Relaxed structures: MoVS3Se

Sheets with different numbers of (001) layers were taken from layered MoVS3Se, stacked as in the bulk. Indices refer to the conventional cell of the ordered crystal (Pm). Each sheet stands free in vacuum, and its atoms and in-plane lattice relaxed.

MoVS3Se (Pm), relaxed in rVV10:
{"group": "Pm", "cell": {"a": 5.642, "b": 3.25, "c": 12.386, "beta": 90.9}, "sites": [["Mo", "1b", 0.3262, 0.5, 0.258], ["Mo", "1b", 0.6631, 0.5, 0.7428], ["S", "1a", 0.154, 0, 0.1339], ["S", "1a", 0.1629, 0, 0.3819], ["S", "1a", 0.8388, 0, 0.6226], ["S", "1b", 0.3252, 0.5, 0.6204], ["S", "1b", 0.3325, 0.5, 0.8644], ["S", "1b", 0.6752, 0.5, 0.3746], ["Se", "1a", 0.8468, 0, 0.8796], ["Se", "1b", 0.664, 0.5, 0.1219], ["V", "1a", 0.1766, 0, 0.7422], ["V", "1a", 0.8344, 0, 0.2578]]}

MoVS3Se (Pm), relaxed in r2SCAN+D3(BJ)-ATM:
{"group": "Pm", "cell": {"a": 5.57, "b": 3.207, "c": 12.381, "beta": 90.67}, "sites": [["Mo", "1b", 0.3282, 0.5, 0.2579], ["Mo", "1b", 0.6616, 0.5, 0.7429], ["S", "1a", 0.156, 0, 0.1359], ["S", "1a", 0.1626, 0, 0.3798], ["S", "1a", 0.8389, 0, 0.6243], ["S", "1b", 0.3251, 0.5, 0.6221], ["S", "1b", 0.3304, 0.5, 0.8628], ["S", "1b", 0.6754, 0.5, 0.3731], ["Se", "1a", 0.8446, 0, 0.8768], ["Se", "1b", 0.6667, 0.5, 0.1244], ["V", "1a", 0.1762, 0, 0.7423], ["V", "1a", 0.8342, 0, 0.2577]]}

A sheet of MoVS3Se (Pm), 1 layer, relaxed in r2SCAN+D3(BJ):
6
Lattice="3.2082 0 0 0 5.5733 0 0 0 16.2205" pbc="T T F"
Se 1.604 3.679 6.525
S 0 0.827 6.677
Mo 1.604 1.774 8.184
V 0 4.586 8.182
S 1.604 3.691 9.607
S 0 0.833 9.699

A sheet of MoVS3Se (Pm), 1 layer, relaxed in rVV10:
6
Lattice="3.2515 0 0 0 5.6428 0 0 0 16.2205" pbc="T T F"
Se 1.626 3.723 6.495
S 0 0.837 6.655
Mo 1.626 1.789 8.186
V 0 4.65 8.186
S 1.626 3.736 9.625
S 0 0.844 9.728

A sheet of MoVS3Se (Pm), 1 layer, relaxed in r2SCAN+D3(BJ)-ATM:
6
Lattice="3.2089 0 0 0 5.5751 0 0 0 16.2205" pbc="T T F"
Se 1.604 3.68 6.525
S 0 0.827 6.678
Mo 1.604 1.774 8.184
V 0 4.587 8.182
S 1.604 3.692 9.607
S 0 0.833 9.699

A sheet of MoVS3Se (Pm), 2 layers, relaxed in r2SCAN+D3(BJ):
12
Lattice="3.2042 0 0 0 5.5643 0 0 0 22.3923" pbc="T T F"
Se 1.602 3.674 6.55
S 0 0.826 6.698
Mo 1.602 1.77 8.209
V 0 4.58 8.209
S 1.602 3.683 9.636
S 0 0.829 9.717
S 1.602 1.7 12.68
S 0 4.558 12.708
V 0 0.852 14.164
Mo 1.602 3.556 14.173
S 1.602 1.693 15.655
Se 0 4.551 15.843

A sheet of MoVS3Se (Pm), 2 layers, relaxed in rVV10:
12
Lattice="3.2489 0 0 0 5.6398 0 0 0 22.3923" pbc="T T F"
Se 1.624 3.716 6.492
S 0 0.83 6.649
Mo 1.624 1.783 8.184
V 0 4.642 8.185
S 1.624 3.725 9.628
S 0 0.836 9.717
S 1.624 1.731 12.685
S 0 4.625 12.71
V 0 0.865 14.188
Mo 1.624 3.615 14.199
S 1.624 1.723 15.698
Se 0 4.619 15.905

A sheet of MoVS3Se (Pm), 2 layers, relaxed in r2SCAN+D3(BJ)-ATM:
12
Lattice="3.2069 0 0 0 5.57 0 0 0 22.3923" pbc="T T F"
Se 1.603 3.676 6.527
S 0 0.824 6.676
Mo 1.603 1.771 8.187
V 0 4.582 8.186
S 1.603 3.685 9.613
S 0 0.828 9.694
S 1.603 1.704 12.703
S 0 4.564 12.73
V 0 0.854 14.187
Mo 1.603 3.563 14.196
S 1.603 1.697 15.676
Se 0 4.557 15.865
